Relaxed structures: PtPd5Si3

A uniaxial stress strained PtPd5Si3 along [001]. Positive strain is tensile. Indices refer to the conventional cell of the ordered crystal (Amm2). On the hexagonal axes of the simpler crystal in which Pd and Pt aren't told apart, [001] is of the type <11-20>. The atoms and the rest of the lattice relaxed, so that the only stress is the imposed one.

PtPd5Si3 (Amm2), +0.75% uniaxial strain along [001], relaxed in PBE (VASP):
{"group": "Amm2", "cell": {"a": 3.566, "b": 11.166, "c": 6.576}, "sites": [["Pd", "2b", 0.5, 0, 0.3887], ["Pd", "4d", 0, 0.132, 0.1309], ["Pd", "4e", 0.5, 0.203, 0.815], ["Pt", "2a", 0, 0, 0.7314], ["Si", "2b", 0.5, 0, 0.9935], ["Si", "4d", 0, 0.1657, 0.4973]]}

PtPd5Si3 (Amm2), +1.5% uniaxial strain along [001], relaxed in PBE (VASP):
{"group": "Amm2", "cell": {"a": 3.556, "b": 11.129, "c": 6.625}, "sites": [["Pd", "2b", 0.5, 0, 0.3887], ["Pd", "4d", 0, 0.1321, 0.1306], ["Pd", "4e", 0.5, 0.2037, 0.817], ["Pt", "2a", 0, 0, 0.7308], ["Si", "2b", 0.5, 0, 0.9927], ["Si", "4d", 0, 0.1653, 0.4963]]}

PtPd5Si3 (Amm2), +2.25% uniaxial strain along [001], relaxed in PBE (VASP):
{"group": "Amm2", "cell": {"a": 3.546, "b": 11.095, "c": 6.674}, "sites": [["Pd", "2b", 0.5, 0, 0.3886], ["Pd", "4d", 0, 0.1322, 0.1304], ["Pd", "4e", 0.5, 0.2043, 0.819], ["Pt", "2a", 0, 0, 0.73], ["Si", "2b", 0.5, 0, 0.9919], ["Si", "4d", 0, 0.165, 0.4953]]}

PtPd5Si3 (Amm2), +2.25% uniaxial strain along [001], other dimensions held, relaxed in PBE (VASP):
{"group": "Amm2", "cell": {"a": 3.575, "b": 11.207, "c": 6.674}, "sites": [["Pd", "2b", 0.5, 0, 0.3877], ["Pd", "4d", 0, 0.1322, 0.1305], ["Pd", "4e", 0.5, 0.2041, 0.8192], ["Pt", "2a", 0, 0, 0.7296], ["Si", "2b", 0.5, 0, 0.9916], ["Si", "4d", 0, 0.1652, 0.4958]]}
